Relaxed structures: Au2In6Sn

One point defect at a time was put into Au2In6Sn: Sn vacancy; Au vacancy. The perfect cell has 36 atoms. Its lattice was held, and the atoms relaxed.

A neutral Sn vacancy in Au2In6Sn (P-3m1), 36-atom cell, relaxed in r2SCAN:
{"group": "P-3m1", "cell": {"a": 9.349, "c": 12.243}, "sites": [["Au", "2d", "1/3", "2/3", 0.8423], ["Au", "6i", 0.1667, 0.3333, 0.1599], ["In", "2c", 0, 0, 0.2361], ["In", "2d", "1/3", "2/3", 0.0781], ["In", "2d", "1/3", "2/3", 0.61], ["In", "6i", 0.0058, 0.5029, 0.239], ["In", "6i", 0.144, 0.288, 0.4035], ["In", "6i", 0.1667, 0.3334, 0.9222], ["Sn", "3f", 0, 0.5, 0.5]]}

A neutral Sn vacancy in Au2In6Sn (P-3m1), 36-atom cell, relaxed in PBEsol:
{"group": "P-3m1", "cell": {"a": 9.291, "c": 12.171}, "sites": [["Au", "2d", "1/3", "2/3", 0.8414], ["Au", "6i", 0.1669, 0.3339, 0.1598], ["In", "2c", 0, 0, 0.2333], ["In", "2d", "1/3", "2/3", 0.0777], ["In", "2d", "1/3", "2/3", 0.6095], ["In", "6i", 0.0058, 0.5029, 0.2403], ["In", "6i", 0.1426, 0.2852, 0.4032], ["In", "6i", 0.1672, 0.3343, 0.9224], ["Sn", "3f", 0, 0.5, 0.5]]}

A neutral Au vacancy in Au2In6Sn (P-3m1), 36-atom cell, relaxed in r2SCAN:
{"group": "P3m1", "cell": {"a": 9.349, "c": 12.243}, "sites": [["Au", "1b", "1/3", "2/3", 0.1517], ["Au", "3d", 0.3316, 0.1658, 0.1564], ["Au", "3d", 0.5, 0.0001, 0.8435], ["In", "1a", 0, 0, 0.062], ["In", "1a", 0, 0, 0.6319], ["In", "1b", "1/3", "2/3", 0.3843], ["In", "1b", "1/3", "2/3", 0.9185], ["In", "1c", "2/3", "1/3", 0.2321], ["In", "1c", "2/3", "1/3", 0.7695], ["In", "3d", 0.0035, 0.5017, 0.6135], ["In", "3d", 0.1579, 0.3158, 0.7732], ["In", "3d", 0.1671, 0.3342, 0.2307], ["In", "3d", 0.3214, 0.1607, 0.9211], ["In", "3d", 0.3305, 0.1653, 0.3886], ["In", "3d", 0.5008, 0.0016, 0.0748], ["Sn", "1c", "2/3", "1/3", 0.5004], ["Sn", "3d", 0.1668, 0.3335, 0.4999]]}

A neutral Au vacancy in Au2In6Sn (P-3m1), 36-atom cell, relaxed in PBEsol:
{"group": "P3m1", "cell": {"a": 9.291, "c": 12.171}, "sites": [["Au", "1c", "2/3", "1/3", 0.1531], ["Au", "3d", 0.1675, 0.3349, 0.1557], ["Au", "3d", 0.3335, 0.1667, 0.8432], ["In", "1a", 0, 0, 0.2326], ["In", "1a", 0, 0, 0.7686], ["In", "1b", "1/3", "2/3", 0.0627], ["In", "1b", "1/3", "2/3", 0.6324], ["In", "1c", "2/3", "1/3", 0.3861], ["In", "1c", "2/3", "1/3", 0.9192], ["In", "3d", 0.0175, 0.5088, 0.7725], ["In", "3d", 0.1671, 0.3342, 0.388], ["In", "3d", 0.1728, 0.3455, 0.9204], ["In", "3d", 0.3321, 0.166, 0.0747], ["In", "3d", 0.3384, 0.1692, 0.6131], ["In", "3d", 0.5003, 0.0006, 0.2317], ["Sn", "1a", 0, 0, 0.5023], ["Sn", "3d", 0.0022, 0.5011, 0.5]]}
